KScV2F10 (Pmma)

The starting structure is that of CsSc3F10 (Pmma), with the Sc on one of its sites replaced by V, and Cs replaced by K.

Method
VASP relaxed the atoms and the lattice in PBE+U, with PBE PAW potentials (F, K_sv, Sc_sv, V_pv), a 520 eV cutoff, Gaussian smearing of 0.05 eV, U = 3.25 eV on V d and 3×3×4 k-points along the computed cell's own vectors. r2SCAN was run once at that geometry, with no U, from the same starting spins. The spins are collinear and spin–orbit coupling is left out, so no moment has an orbital part. An atom's moment is the part within a sphere round it, so the atoms' moments needn't add up to the cell's. In a test, such moments on V to Ni lay typically 0.2 to 0.4 μB from measured ordered moments. In a test, a search of spin orders like the one below ended with antiparallel spins for three in four known antiferromagnets, and with parallel ones for seven in eight ferromagnets.

Computing times, on virtual CPUs of a shared server
Method | k-points | Work | Runs | Total CPU time
PBE+U (VASP) | 3×3×4 | 1 cell of 28 atoms, relaxed | 10 | 7.5 h
r2SCAN (VASP) | 3×3×4 | 1 cell of 28 atoms, fixed geometry | 1 | 80 min
A total includes any relaxation, mostly from another method's geometry, and further runs for band edges, spin states, other properties or references, whose cells and meshes can differ.

The PBE+U formation energy is against the pure elements, each relaxed by the same method but with no U on V. It includes the fitted corrections of Wang et al. (2021) that the Materials Project uses: −0.462 eV for each F and −1.700 eV for each V. In a test on known compounds, such values lay typically 0.05 eV per atom from measured enthalpies, and over 0.18 in one case of ten. It doesn't show whether the crystal is stable against other compounds.

Structure
The crystal is orthorhombic (Pmma). Its 28-atom cell in POSCAR format:
KScV2F10
1.0
7.8982 0 0
0 7.4923 0
0 0 6.4847
F K Sc V
20 2 2 4
Direct
0.5075 0.5 0.8211
0.0075 0.5 0.1789
0.4925 0.5 0.1789
0.9925 0.5 0.8211
0.5 0 0
0 0 0
0.0537 0.2015 0.6994
0.5537 0.7985 0.3006
0.9463 0.2015 0.3006
0.4463 0.7985 0.6994
0.75 0.2714 0.9466
0.25 0.7286 0.0534
0.25 0.2714 0.0534
0.75 0.7286 0.9466
0.75 0 0.5818
0.25 0 0.4182
0.4463 0.2015 0.6994
0.9463 0.7985 0.3006
0.5537 0.2015 0.3006
0.0537 0.7985 0.6994
0.75 0.5 0.4995
0.25 0.5 0.5005
0.5 0 0.5
0 0 0.5
0.5 0.7297 0
0 0.2703 0
0.5 0.2703 0
0 0.7297 0

Spin moments in μB, in the same order of atoms:
PBE+U: 0.00 0.00 0.00 0.00 0.00 0.00 0.00 0.00 0.00 0.00 0.00 0.00 0.00 0.00 0.00 0.00 0.00 0.00 0.00 0.00 0.00 0.00 0.00 0.00 1.90 1.90 −1.90 −1.90
r2SCAN: 0.00 0.00 0.00 0.00 0.00 0.00 0.00 0.00 0.00 0.00 0.00 0.00 0.00 0.00 0.00 0.00 0.00 0.00 0.00 0.00 0.00 0.00 0.00 0.00 1.86 1.86 −1.86 −1.86

Results
Property | Method and value
Net spin moment of the 28-atom cell | PBE+U gives 0.00 μB, r2SCAN gives 0.00 μB
Formation energy | PBE+U gives −3.499 eV/atom
Volume | PBE+U gives 13.70 Å³ per atom

In PBE+U the state given has antiparallel spins that cancel, and a gap at the computed k-points. Its spins started with sizes of 3 μB on V. The crystal was first relaxed from a start with parallel spins, and two other patterns of signs were then tried at that geometry. The lower lay 10 meV per atom of V below the first state, so it was relaxed in its turn and is the one given. The first had parallel spins, with a net moment of 8.00 μB for this cell. So small a difference leaves the true order open. The relaxation kept the symmetry of the atoms and their starting spins. Any distortions of under 0.02 Å were then averaged out.